Crystal record: Hf2TaMoNb2 (Imma)

Hf2TaMoNb2 was built from HfTaNb (P4/nmm) by replacing 50% of the Ta by Mo in an ordered pattern.

Structure relaxed by r2SCAN in the program VASP. Relaxed separately: PBEsol (VASP) and the machine-learned potential PET-OMat-S.

Computing times, on virtual CPUs of a shared Intel Xeon server
Method | k-points | One run
r2SCAN (VASP) | 7×7×7 | not given
r2SCAN (GPAW) | 7×7×7 | 48 min on 8 CPUs
PBEsol (VASP) | 7×7×7 | not given
TM (VASP) | 7×7×7 | not given
LAK (VASP) | 7×7×7 | not given
PET-OMat-S | n/a | under 1 s on 1 CPU
One run is the wall time to compute the 12-atom cell from scratch, at fixed geometry with those k-points, plus any analysis of its bands, orbitals and charges, which differs between methods.

The density of states is a broadened average over interpolated bands, and can be 20% or more from the value at the Fermi level itself.

Property | Method and value
Formation energy (eV/atom) | r2SCAN gives 0.028, PBEsol gives 0.020, PET-OMat-S gives 0.040
Volume per atom (Å³) | r2SCAN gives 18.88, PBEsol gives 18.32, PET-OMat-S gives 19.13
Density of states within 0.4 eV of E_F (states/eV per atom) | r2SCAN gives 1.23, PBEsol gives 1.28

It has no band gap in r2SCAN.

At 0 K, PET-OMat-S finds almost no stiffness against one strain. In r2SCAN it is unstable against its elements.

The crystal is orthorhombic (Imma). Its primitive cell in extended XYZ format, in Å:
12
Lattice="-3.3253 3.3253 0 -3.3203 -3.3203 0 3.3228 -0.0025 10.2585" pbc="T T T"
Nb -4.984 0.004 4.254
Nb -1.661 0.001 4.293
Nb -0.001 1.661 6.005
Nb 0.001 -1.661 5.965
Hf -4.984 0.004 1.046
Hf -1.661 0.001 1.062
Hf -0.001 1.661 9.213
Hf 0.001 -1.661 9.197
Mo 1.661 -0.001 7.511
Mo -3.322 -1.659 2.748
Ta -1.661 0.001 7.469
Ta -3.324 1.664 2.789